Relaxed structures from a DFT study of F on Se's site in MoSe2 (P63/mmc)

They can include metastable forms and reference structures, such as a clean host or a free molecule. Learned potentials proposed many of the starting structures, and made any amorphous part.

A periodic cell (FMo18Se35, charge +1), relaxed in DD-RSH-CAM:
54
Lattice="9.916 0 0 4.958 8.5875 0 0 0 13.0926" pbc="T T T"
Se 1.657 0.951 1.631
Se 4.96 0.951 1.635
Se 8.262 0.95 1.631
Se 3.308 3.815 1.633
Se 6.612 3.815 1.634
Se 9.917 3.818 1.63
Se 4.96 6.677 1.634
Se 8.267 6.678 1.636
Se 11.57 6.678 1.635
Mo 3.303 1.902 3.268
Mo 6.609 1.901 3.269
Mo 9.914 1.902 3.261
Mo 4.956 4.764 3.271
Mo 8.262 4.764 3.269
Mo 11.566 4.763 3.268
Mo 6.608 7.628 3.27
Mo 9.914 7.627 3.272
Mo 13.219 7.627 3.27
Se 1.652 0.955 4.9
Se 4.96 0.953 4.905
Se 8.27 0.954 4.901
Se 3.306 3.813 4.904
Se 6.614 3.812 4.905
Se 9.919 3.809 4.901
Se 4.96 6.678 4.905
Se 8.264 6.676 4.906
Se 11.572 6.675 4.905
Se 9.917 7.632 8.13
Se 3.263 1.901 8.166
Se 6.651 1.903 8.166
Se 8.288 4.734 8.157
Se 11.543 4.734 8.164
Se 4.958 4.768 8.185
Se 6.593 7.669 8.158
Se 13.24 7.665 8.164
F 9.915 1.903 8.655
Mo 1.626 0.968 9.828
Mo 4.961 0.955 9.771
Mo 8.289 0.965 9.825
Mo 3.287 3.806 9.81
Mo 6.643 3.807 9.807
Mo 9.917 3.781 9.826
Mo 4.966 6.708 9.808
Mo 8.271 6.682 9.773
Mo 11.571 6.678 9.771
Se 3.301 1.883 11.438
Se 6.611 1.88 11.435
Se 4.963 4.769 11.433
Se 8.291 4.784 11.437
Se 11.545 4.775 11.438
Se 6.64 7.644 11.438
Se 9.918 7.631 11.412
Se 13.198 7.641 11.436
Se 9.91 1.9 11.502

A periodic cell (FMo18Se35, net moment 1 μB), relaxed in DD-RSH-CAM:
54
Lattice="9.916 0 0 4.958 8.5875 0 0 0 13.0926" pbc="T T T"
Se 1.657 0.957 1.632
Se 4.96 0.958 1.635
Se 8.263 0.957 1.631
Se 3.307 3.819 1.635
Se 6.612 3.819 1.636
Se 9.917 3.823 1.629
Se 4.96 6.683 1.635
Se 8.266 6.685 1.636
Se 11.569 6.685 1.635
Mo 3.302 1.907 3.272
Mo 6.61 1.907 3.272
Mo 9.914 1.908 3.263
Mo 4.955 4.769 3.272
Mo 8.262 4.77 3.27
Mo 11.565 4.77 3.269
Mo 6.608 7.634 3.271
Mo 9.914 7.634 3.272
Mo 13.219 7.634 3.271
Se 1.65 0.96 4.906
Se 4.96 0.958 4.909
Se 8.271 0.96 4.906
Se 3.305 3.82 4.908
Se 6.615 3.819 4.908
Se 9.918 3.815 4.905
Se 4.96 6.683 4.907
Se 8.265 6.682 4.907
Se 11.572 6.682 4.907
Se 3.262 1.904 8.155
Se 6.656 1.903 8.157
Se 8.299 4.732 8.181
Se 11.531 4.732 8.189
Se 4.958 4.77 8.171
Se 6.596 7.635 8.15
Se 9.914 7.614 8.155
Se 13.235 7.633 8.156
F 9.926 1.584 8.536
Mo 1.613 0.944 9.792
Mo 8.314 0.947 9.79
Mo 4.961 0.954 9.765
Mo 3.3 3.804 9.793
Mo 6.629 3.807 9.794
Mo 4.965 6.699 9.804
Mo 8.249 6.684 9.8
Mo 11.588 6.685 9.796
Mo 9.912 3.921 9.936
Se 3.287 1.877 11.409
Se 6.629 1.875 11.405
Se 4.961 4.761 11.427
Se 9.916 7.641 11.414
Se 6.616 7.663 11.437
Se 13.22 7.662 11.435
Se 9.914 1.94 11.451
Se 8.212 4.819 11.495
Se 11.621 4.813 11.492

A periodic cell (FMo18Se35, charge -1), relaxed in DD-RSH-CAM:
54
Lattice="9.916 0 0 4.958 8.5875 0 0 0 13.0926" pbc="T T T"
Se 1.658 0.961 1.642
Se 4.96 0.961 1.645
Se 8.263 0.96 1.642
Se 3.307 3.821 1.645
Se 6.611 3.821 1.646
Se 9.917 3.824 1.638
Se 4.96 6.685 1.645
Se 8.267 6.689 1.646
Se 11.569 6.688 1.645
Mo 3.303 1.91 3.284
Mo 6.61 1.91 3.284
Mo 9.915 1.911 3.275
Mo 4.955 4.772 3.284
Mo 8.262 4.773 3.28
Mo 11.565 4.773 3.28
Mo 6.608 7.638 3.282
Mo 9.914 7.638 3.284
Mo 13.22 7.637 3.282
Se 1.65 0.963 4.92
Se 4.961 0.961 4.923
Se 8.271 0.962 4.92
Se 3.303 3.824 4.921
Se 6.616 3.823 4.92
Se 9.918 3.819 4.919
Se 4.96 6.686 4.919
Se 8.264 6.684 4.92
Se 11.571 6.683 4.92
Se 3.258 1.947 8.162
Se 6.664 1.946 8.164
Se 8.329 4.733 8.219
Se 11.506 4.732 8.214
Se 4.957 4.789 8.184
Se 6.601 7.635 8.16
Se 9.913 7.631 8.165
Se 13.226 7.626 8.166
F 9.925 1.427 8.408
Mo 1.589 0.963 9.773
Mo 4.965 0.972 9.763
Mo 8.343 0.962 9.769
Mo 3.304 3.851 9.812
Mo 6.622 3.854 9.815
Mo 4.964 6.709 9.815
Mo 8.252 6.711 9.819
Mo 11.582 6.707 9.813
Mo 9.913 3.946 9.998
Se 3.282 1.899 11.394
Se 6.639 1.898 11.394
Se 9.913 1.96 11.445
Se 6.61 7.698 11.438
Se 9.914 7.676 11.425
Se 13.226 7.695 11.438
Se 4.958 4.789 11.453
Se 11.626 4.846 11.51
Se 8.201 4.852 11.513

A periodic cell (FMo18Se35, net moment 1 μB), relaxed in DD-RSH-CAM:
54
Lattice="9.916 0 0 4.958 8.5875 0 0 0 13.0926" pbc="T T T"
Se 1.658 0.953 1.634
Se 4.96 0.954 1.637
Se 8.263 0.954 1.634
Se 3.307 3.815 1.637
Se 6.612 3.815 1.637
Se 9.918 3.819 1.632
Se 4.96 6.679 1.636
Se 8.266 6.681 1.638
Se 11.57 6.681 1.637
Mo 3.303 1.903 3.274
Mo 6.61 1.903 3.274
Mo 9.914 1.905 3.265
Mo 4.955 4.765 3.273
Mo 8.262 4.765 3.272
Mo 11.566 4.766 3.271
Mo 6.608 7.63 3.273
Mo 9.914 7.63 3.274
Mo 13.22 7.63 3.273
Se 1.649 0.957 4.908
Se 4.961 0.953 4.91
Se 8.272 0.956 4.909
Se 3.305 3.816 4.909
Se 6.615 3.815 4.91
Se 9.919 3.811 4.908
Se 4.96 6.679 4.908
Se 8.265 6.677 4.909
Se 11.572 6.677 4.909
Se 6.596 7.641 8.146
Se 3.263 1.904 8.152
Se 6.654 1.904 8.155
Se 8.296 4.736 8.179
Se 11.533 4.735 8.19
Se 4.957 4.773 8.165
Se 9.913 7.613 8.156
Se 13.237 7.644 8.153
F 9.925 1.629 8.57
Mo 1.614 0.952 9.793
Mo 4.959 0.954 9.764
Mo 8.313 0.956 9.791
Mo 3.306 3.802 9.789
Mo 6.625 3.808 9.79
Mo 4.965 6.706 9.799
Mo 8.243 6.687 9.798
Mo 11.593 6.69 9.794
Mo 9.91 3.936 9.943
Se 3.289 1.879 11.407
Se 6.625 1.878 11.403
Se 4.96 4.765 11.422
Se 9.915 7.639 11.41
Se 6.613 7.669 11.434
Se 13.222 7.669 11.432
Se 9.913 1.954 11.458
Se 8.2 4.825 11.498
Se 11.633 4.818 11.492

A periodic cell (FMo18Se35, net moment 1 μB), relaxed in HSE06:
54
Lattice="9.916 0 0 4.958 8.5875 0 0 0 13.0926" pbc="T T T"
Se 1.659 0.951 1.627
Se 4.963 0.951 1.633
Se 8.265 0.952 1.632
Se 3.308 3.818 1.636
Se 6.615 3.816 1.636
Se 9.921 3.818 1.636
Se 4.96 6.678 1.636
Se 8.269 6.679 1.637
Se 11.574 6.678 1.638
Mo 3.303 1.905 3.269
Mo 6.609 1.906 3.271
Mo 9.916 1.905 3.264
Mo 4.955 4.769 3.271
Mo 8.262 4.769 3.271
Mo 11.567 4.769 3.272
Mo 6.608 7.634 3.27
Mo 9.915 7.632 3.272
Mo 13.221 7.634 3.272
Se 1.653 0.956 4.907
Se 4.961 0.954 4.908
Se 8.271 0.958 4.905
Se 3.307 3.815 4.907
Se 6.615 3.816 4.905
Se 9.92 3.81 4.902
Se 4.962 6.681 4.907
Se 8.266 6.68 4.906
Se 11.574 6.679 4.905
Se 3.254 1.895 8.193
Se 6.617 1.92 8.161
Se 11.545 4.736 8.154
Se 4.956 4.772 8.172
Se 8.256 4.758 8.152
Se 9.899 7.641 8.157
Se 6.597 7.683 8.182
Se 13.24 7.674 8.155
F 9.642 2.079 8.525
Mo 4.973 0.967 9.797
Mo 8.282 0.999 9.79
Mo 3.291 3.819 9.795
Mo 6.629 3.814 9.805
Mo 9.888 3.789 9.792
Mo 4.958 6.7 9.795
Mo 8.262 6.664 9.801
Mo 11.57 6.681 9.767
Mo 1.74 0.898 9.934
Se 6.634 1.895 11.432
Se 9.942 1.891 11.448
Se 4.95 4.779 11.427
Se 8.29 4.761 11.437
Se 11.534 4.771 11.412
Se 9.922 7.63 11.414
Se 13.202 7.666 11.409
Se 3.366 1.932 11.487
Se 6.628 7.567 11.494

A periodic cell (FMo18Se35, net moment 1 μB), relaxed in DD-RSH-CAM:
54
Lattice="9.916 0 0 4.958 8.5875 0 0 0 13.0926" pbc="T T T"
Se 1.659 0.954 1.631
Se 4.962 0.954 1.636
Se 8.265 0.953 1.632
Se 3.307 3.82 1.636
Se 6.613 3.818 1.635
Se 9.92 3.82 1.632
Se 4.959 6.681 1.636
Se 8.269 6.68 1.637
Se 11.573 6.68 1.635
Mo 3.304 1.904 3.27
Mo 6.612 1.904 3.271
Mo 9.916 1.904 3.264
Mo 4.957 4.767 3.273
Mo 8.264 4.765 3.272
Mo 11.567 4.767 3.273
Mo 6.61 7.63 3.271
Mo 9.917 7.629 3.273
Mo 13.22 7.631 3.273
Se 1.653 0.957 4.905
Se 4.962 0.955 4.907
Se 8.272 0.958 4.907
Se 3.308 3.815 4.909
Se 6.614 3.816 4.908
Se 9.92 3.811 4.908
Se 4.962 6.682 4.909
Se 8.267 6.679 4.907
Se 11.573 6.679 4.91
Se 8.257 4.759 8.147
Se 3.253 1.895 8.19
Se 6.618 1.919 8.156
Se 11.542 4.736 8.152
Se 4.954 4.773 8.173
Se 9.896 7.641 8.155
Se 6.597 7.683 8.181
Se 13.239 7.675 8.155
F 9.64 2.081 8.54
Mo 4.971 0.972 9.794
Mo 8.284 1.003 9.787
Mo 3.288 3.821 9.793
Mo 6.632 3.816 9.803
Mo 9.887 3.788 9.79
Mo 4.959 6.705 9.794
Mo 8.258 6.663 9.8
Mo 11.567 6.684 9.765
Mo 1.744 0.896 9.939
Se 6.637 1.892 11.434
Se 9.946 1.887 11.45
Se 4.95 4.778 11.422
Se 8.293 4.757 11.437
Se 11.531 4.77 11.407
Se 9.922 7.628 11.413
Se 13.2 7.665 11.403
Se 3.371 1.935 11.492
Se 6.628 7.559 11.497

A periodic cell (FMo18Se35, atomic moments summing to 0.9 μB), relaxed in r2SCAN+rVV10:
54
Lattice="9.916 0 0 4.958 8.5875 0 0 0 13.0926" pbc="T T T"
Se 1.659 0.953 1.61
Se 4.963 0.955 1.616
Se 8.266 0.954 1.611
Se 3.308 3.82 1.614
Se 6.613 3.819 1.615
Se 9.92 3.82 1.609
Se 4.96 6.682 1.615
Se 8.27 6.68 1.615
Se 11.573 6.681 1.612
Mo 3.304 1.905 3.27
Mo 6.614 1.905 3.271
Mo 9.917 1.905 3.263
Mo 4.957 4.769 3.272
Mo 8.265 4.766 3.272
Mo 11.568 4.768 3.272
Mo 6.612 7.631 3.271
Mo 9.918 7.629 3.273
Mo 13.221 7.633 3.273
Se 1.651 0.958 4.926
Se 4.962 0.957 4.927
Se 8.273 0.96 4.928
Se 3.308 3.815 4.929
Se 6.614 3.817 4.928
Se 9.921 3.811 4.929
Se 4.963 6.683 4.929
Se 8.267 6.679 4.929
Se 11.574 6.68 4.931
Se 6.62 1.916 8.138
Se 11.543 4.732 8.131
Se 8.262 4.754 8.129
Se 9.899 7.636 8.133
Se 13.242 7.678 8.135
Se 3.244 1.895 8.166
Se 4.955 4.772 8.154
Se 6.591 7.689 8.16
F 9.646 2.076 8.504
Mo 4.966 0.968 9.792
Mo 8.283 1.001 9.792
Mo 3.289 3.815 9.796
Mo 6.63 3.815 9.805
Mo 9.89 3.789 9.794
Mo 4.961 6.703 9.798
Mo 8.258 6.666 9.798
Mo 11.569 6.683 9.765
Mo 1.729 0.905 9.93
Se 4.951 4.776 11.448
Se 11.536 4.77 11.432
Se 9.924 7.626 11.434
Se 13.202 7.661 11.429
Se 3.36 1.924 11.508
Se 6.633 1.891 11.457
Se 9.941 1.891 11.47
Se 8.291 4.76 11.46
Se 6.63 7.572 11.512
